Magnetic moments of LiCoMn2O6 (C2/m)

The starting structure is Materials Project mp-1176665.

VASP relaxed the atoms and the lattice in PBE+U, with PBE PAW potentials (Li_sv, O, Mn_pv, Co), a 520 eV cutoff, Gaussian smearing of 0.05 eV, U = 3.9 eV on Mn d, U = 3.32 eV on Co d and 8×4×2 k-points along the computed cell's own vectors. r2SCAN was run once at that geometry, with no U, from the same starting spins. The spins are collinear and spin–orbit coupling is left out, so no moment has an orbital part. An atom's moment is the part within a sphere round it, so the atoms' moments needn't add up to the cell's. In a test, such moments on V to Ni lay typically 0.2 to 0.4 μB from measured ordered moments. In a test, a search of spin orders like the one below ended with antiparallel spins for three in four known antiferromagnets, and with parallel ones for seven in eight ferromagnets.

Computing times, on virtual CPUs of a shared Intel Xeon server
Method | k-points | Work | Runs | Total CPU time
PBE+U (VASP) | 8×4×2 | 1 cell of 20 atoms, relaxed | 26 | 19 h
r2SCAN (VASP) | 8×4×2 | 1 cell of 20 atoms, fixed geometry | 1 | 42 min
A total includes any relaxation, mostly from another method's geometry, and further runs for band edges, spin states, other properties or references, whose cells and meshes can differ.

The PBE+U formation energy is against the pure elements, each relaxed by the same method but with no U on Mn or Co. It includes the fitted corrections of Wang et al. (2021) that the Materials Project uses: −0.687 eV for each O, −1.668 eV for each Mn and −1.638 eV for each Co. In a test on known compounds, such values lay typically 0.05 eV per atom from measured enthalpies, and over 0.18 in one case of ten. It doesn't show whether the crystal is stable against other compounds.

Property | Method and value
Net spin moment of the 20-atom cell | PBE+U gives 0.00 μB, r2SCAN gives 0.00 μB
Formation energy | PBE+U gives −1.801 eV/atom
Volume | PBE+U gives 10.39 Å³ per atom

In PBE+U the state given has antiparallel spins that cancel, and a gap at the computed k-points. Its spins started with sizes of 5 μB on Mn. The cell was doubled to hold this order. The crystal was first relaxed from a start with parallel spins, and two other patterns of signs were then tried at that geometry. The lower lay 1 meV per atom of Mn below the first state, so it was relaxed in its turn and is the one given. The first had parallel spins, with a net moment of 12.00 μB for this cell. So small a difference leaves the true order open. The same was done from high starting moments on Co, which ended 50 meV per atom higher, with up to 3.0 μB on Co. The relaxation kept the symmetry of the atoms and their starting spins. Any distortions of under 0.02 Å were then averaged out.

The crystal is monoclinic (C2/m). Its 20-atom cell in JSON:
{"lattice_angstrom": [[0.0, 2.8826, 0.0], [-1.5207, 0.0, 5.6125], [11.3539, 0.0, 5.5141]], "species": ["Li", "Li", "O", "O", "O", "O", "O", "O", "O", "O", "O", "O", "O", "O", "Mn", "Mn", "Mn", "Mn", "Co", "Co"], "fractional": [[0.0, 0.0, 0.0], [0.5, 0.5, 0.5], [0.5, 0.7154, 0.0155], [0.0, 0.8714, 0.1739], [0.0, 0.7846, 0.4845], [0.0, 0.4398, 0.1551], [0.5, 0.6286, 0.3261], [0.5, 0.0602, 0.3449], [0.0, 0.2154, 0.5155], [0.5, 0.3714, 0.6739], [0.5, 0.2846, 0.9845], [0.5, 0.9398, 0.6551], [0.0, 0.1286, 0.8261], [0.0, 0.5602, 0.8449], [0.0, 0.8537, 0.3305], [0.5, 0.6463, 0.1695], [0.5, 0.3537, 0.8305], [0.0, 0.1463, 0.6695], [0.0, 0.5, 0.0], [0.5, 0.0, 0.5]]}

Spin moments in μB, in the same order of atoms:
PBE+U: 0.00 0.00 −0.06 −0.08 −0.06 −0.09 −0.08 −0.09 0.06 0.08 0.06 0.09 0.08 0.09 3.17 3.17 −3.17 −3.17 0.00 0.00
r2SCAN: 0.00 0.00 −0.02 0.00 −0.02 −0.01 0.00 −0.01 0.02 0.00 0.02 0.01 0.00 0.01 2.94 2.94 −2.94 −2.94 0.00 0.00